Relaxed structures: Cs3ClBr2

In Cs3ClBr2, every Cs atom was replaced by K or Rb. Each began in the structure of Cs3ClBr2, and the atoms and the lattice relaxed within its symmetry.

Cs3ClBr2 (P-3m1), relaxed in WC (GPAW):
{"group": "P-3m1", "cell": {"a": 5.025, "c": 12.34}, "sites": [["Br", "2d", "1/3", "2/3", 0.8283], ["Cl", "1b", 0, 0, 0.5], ["Cs", "1a", 0, 0, 0], ["Cs", "2d", "1/3", "2/3", 0.3435]]}

Cs3ClBr2 (P-3m1), relaxed in vdW-DF3-opt2 (Quantum ESPRESSO):
{"group": "P-3m1", "cell": {"a": 5.018, "c": 12.306}, "sites": [["Br", "2d", "1/3", "2/3", 0.8277], ["Cl", "1b", 0, 0, 0.5], ["Cs", "1a", 0, 0, 0], ["Cs", "2d", "1/3", "2/3", 0.3445]]}

Cs3ClBr2 (P-3m1), relaxed in rSCAN (VASP):
{"group": "P-3m1", "cell": {"a": 5.095, "c": 12.486}, "sites": [["Br", "2d", "1/3", "2/3", 0.8278], ["Cl", "1b", 0, 0, 0.5], ["Cs", "1a", 0, 0, 0], ["Cs", "2d", "1/3", "2/3", 0.3442]]}

K3ClBr2 (P-3m1), relaxed in WC (GPAW):
{"group": "P-3m1", "cell": {"a": 4.554, "c": 11.182}, "sites": [["Br", "2d", "1/3", "2/3", 0.8281], ["Cl", "1b", 0, 0, 0.5], ["K", "1a", 0, 0, 0], ["K", "2d", "1/3", "2/3", 0.3439]]}

K3ClBr2 (P-3m1), relaxed in vdW-DF3-opt2 (Quantum ESPRESSO):
{"group": "P-3m1", "cell": {"a": 4.541, "c": 11.137}, "sites": [["Br", "2d", "1/3", "2/3", 0.8277], ["Cl", "1b", 0, 0, 0.5], ["K", "1a", 0, 0, 0], ["K", "2d", "1/3", "2/3", 0.3445]]}

K3ClBr2 (P-3m1), relaxed in rSCAN (VASP):
{"group": "P-3m1", "cell": {"a": 4.588, "c": 11.252}, "sites": [["Br", "2d", "1/3", "2/3", 0.8277], ["Cl", "1b", 0, 0, 0.5], ["K", "1a", 0, 0, 0], ["K", "2d", "1/3", "2/3", 0.3442]]}

Rb3ClBr2 (P-3m1), relaxed in WC (GPAW):
{"group": "P-3m1", "cell": {"a": 4.777, "c": 11.731}, "sites": [["Br", "2d", "1/3", "2/3", 0.8282], ["Cl", "1b", 0, 0, 0.5], ["Rb", "1a", 0, 0, 0], ["Rb", "2d", "1/3", "2/3", 0.3435]]}

Rb3ClBr2 (P-3m1), relaxed in vdW-DF3-opt2 (Quantum ESPRESSO):
{"group": "P-3m1", "cell": {"a": 4.768, "c": 11.696}, "sites": [["Br", "2d", "1/3", "2/3", 0.8277], ["Cl", "1b", 0, 0, 0.5], ["Rb", "1a", 0, 0, 0], ["Rb", "2d", "1/3", "2/3", 0.3443]]}

Rb3ClBr2 (P-3m1), relaxed in rSCAN (VASP):
{"group": "P-3m1", "cell": {"a": 4.815, "c": 11.807}, "sites": [["Br", "2d", "1/3", "2/3", 0.8279], ["Cl", "1b", 0, 0, 0.5], ["Rb", "1a", 0, 0, 0], ["Rb", "2d", "1/3", "2/3", 0.344]]}

Rb3ClBr2 (P-3m1), held on the lattice of Cs3ClBr2, relaxed in WC (GPAW):
{"group": "P-3m1", "cell": {"a": 5.025, "c": 12.339}, "sites": [["Br", "2d", "1/3", "2/3", 0.829], ["Cl", "1b", 0, 0, 0.5], ["Rb", "1a", 0, 0, 0], ["Rb", "2d", "1/3", "2/3", 0.3419]]}

Rb3ClBr2 (P-3m1), held on the lattice of Cs3ClBr2, relaxed in vdW-DF3-opt2 (Quantum ESPRESSO):
{"group": "P-3m1", "cell": {"a": 5.018, "c": 12.306}, "sites": [["Br", "2d", "1/3", "2/3", 0.8284], ["Cl", "1b", 0, 0, 0.5], ["Rb", "1a", 0, 0, 0], ["Rb", "2d", "1/3", "2/3", 0.343]]}

Rb3ClBr2 (P-3m1), held on the lattice of Cs3ClBr2, relaxed in rSCAN (VASP):
{"group": "P-3m1", "cell": {"a": 5.095, "c": 12.487}, "sites": [["Br", "2d", "1/3", "2/3", 0.8287], ["Cl", "1b", 0, 0, 0.5], ["Rb", "1a", 0, 0, 0], ["Rb", "2d", "1/3", "2/3", 0.3423]]}
